Relaxed structures: Ca2SnS3

In Ca2SnS3, every S atom was replaced by Se or Te. Each began in the structure of Ca2SnS3, and the atoms and the lattice relaxed within its symmetry.

Ca2SnS3 (P-3m1), relaxed in LDA (GPAW):
{"group": "P-3m1", "cell": {"a": 3.967, "c": 9.854}, "sites": [["Ca", "2d", "1/3", "2/3", 0.3376], ["S", "1b", 0, 0, 0.5], ["S", "2d", "1/3", "2/3", 0.8242], ["Sn", "1a", 0, 0, 0]]}

Ca2SnS3 (P-3m1), relaxed in optB88-vdW (SIESTA):
{"group": "P-3m1", "cell": {"a": 4.078, "c": 10.09}, "sites": [["Ca", "2d", "1/3", "2/3", 0.3382], ["S", "1b", 0, 0, 0.5], ["S", "2d", "1/3", "2/3", 0.8211], ["Sn", "1a", 0, 0, 0]]}

Ca2SnSe3 (P-3m1), relaxed in LDA (GPAW):
{"group": "P-3m1", "cell": {"a": 4.125, "c": 10.228}, "sites": [["Ca", "2d", "1/3", "2/3", 0.3371], ["Se", "1b", 0, 0, 0.5], ["Se", "2d", "1/3", "2/3", 0.8263], ["Sn", "1a", 0, 0, 0]]}

Ca2SnSe3 (P-3m1), relaxed in optB88-vdW (SIESTA):
{"group": "P-3m1", "cell": {"a": 4.242, "c": 10.492}, "sites": [["Ca", "2d", "1/3", "2/3", 0.3377], ["Se", "1b", 0, 0, 0.5], ["Se", "2d", "1/3", "2/3", 0.8225], ["Sn", "1a", 0, 0, 0]]}

Ca2SnTe3 (P-3m1), relaxed in optB88-vdW (SIESTA):
{"group": "P-3m1", "cell": {"a": 4.534, "c": 11.17}, "sites": [["Ca", "2d", "1/3", "2/3", 0.3361], ["Sn", "1a", 0, 0, 0], ["Te", "1b", 0, 0, 0.5], ["Te", "2d", "1/3", "2/3", 0.8276]]}

Ca2SnSe3 (P-3m1), held on the lattice of Ca2SnS3, relaxed in r2SCAN (VASP):
{"group": "P-3m1", "cell": {"a": 4.061, "c": 10.054}, "sites": [["Ca", "2d", "1/3", "2/3", 0.3372], ["Se", "1b", 0, 0, 0.5], ["Se", "2d", "1/3", "2/3", 0.8259], ["Sn", "1a", 0, 0, 0]]}

Ca2SnSe3 (P-3m1), held on the lattice of Ca2SnS3, relaxed in PBEsol (Quantum ESPRESSO):
{"group": "P-3m1", "cell": {"a": 4.008, "c": 9.944}, "sites": [["Ca", "2d", "1/3", "2/3", 0.3378], ["Se", "1b", 0, 0, 0.5], ["Se", "2d", "1/3", "2/3", 0.8253], ["Sn", "1a", 0, 0, 0]]}

Ca2SnSe3 (P-3m1), held on the lattice of Ca2SnS3, relaxed in LDA (GPAW):
{"group": "P-3m1", "cell": {"a": 3.967, "c": 9.854}, "sites": [["Ca", "2d", "1/3", "2/3", 0.338], ["Se", "1b", 0, 0, 0.5], ["Se", "2d", "1/3", "2/3", 0.8251], ["Sn", "1a", 0, 0, 0]]}

Ca2SnSe3 (P-3m1), held on the lattice of Ca2SnS3, relaxed in optB88-vdW (SIESTA):
{"group": "P-3m1", "cell": {"a": 4.078, "c": 10.09}, "sites": [["Ca", "2d", "1/3", "2/3", 0.3384], ["Se", "1b", 0, 0, 0.5], ["Se", "2d", "1/3", "2/3", 0.8221], ["Sn", "1a", 0, 0, 0]]}
